Relaxed structures: LaSc3B4O12

The amount of Ge in LaSc3B4O12 was varied, by putting it in place of one B atom (site 1 of 2) in cells of 40 and 20 atoms. In each cell the atoms and the lattice relaxed.

Ge substituting for B (site 1 of 2) in LaSc3B4O12 (R32), 12.5% Ge, spin-polarized, relaxed in PBEsol (Quantum ESPRESSO):
{"group": "R3", "cell": {"a": 9.923, "c": 15.822}, "sites": [["B", "3a", 0, 0, 0.496], ["B", "9b", 0.1139, 0.336, 0.334], ["B", "9b", 0.1179, 0.3371, 0.836], ["Ge", "3a", 0, 0, 0.9587], ["La", "3a", 0, 0, 0.2591], ["La", "3a", 0, 0, 0.76], ["O", "9b", 0.0099, 0.5939, 0.499], ["O", "9b", 0.013, 0.5908, 0.9972], ["O", "9b", 0.0169, 0.1996, 0.6612], ["O", "9b", 0.0178, 0.2029, 0.161], ["O", "9b", 0.1314, 0.4368, 0.008], ["O", "9b", 0.1315, 0.4411, 0.5131], ["O", "9b", 0.1428, 0.135, 0.4963], ["O", "9b", 0.1728, 0.1526, 0.0021], ["Sc", "9b", 0.0066, 0.5529, 0.7506], ["Sc", "9b", 0.0194, 0.5617, 0.2503]]}

Ge substituting for B (site 1 of 2) in LaSc3B4O12 (R32), 25% Ge, spin-polarized, relaxed in PBEsol (Quantum ESPRESSO):
{"group": "R3", "cell": {"a": 10.027, "c": 7.934}, "sites": [["B", "9b", 0.0028, 0.5541, 0.0081], ["Ge", "3a", 0, 0, 0.9089], ["La", "3a", 0, 0, 0.5149], ["O", "9b", 0.0209, 0.1699, 0.0003], ["O", "9b", 0.0255, 0.7975, 0.6939], ["O", "9b", 0.0868, 0.3434, 0.335], ["O", "9b", 0.148, 0.6832, 0.9922], ["Sc", "9b", 0.1242, 0.3522, 0.8368]]}
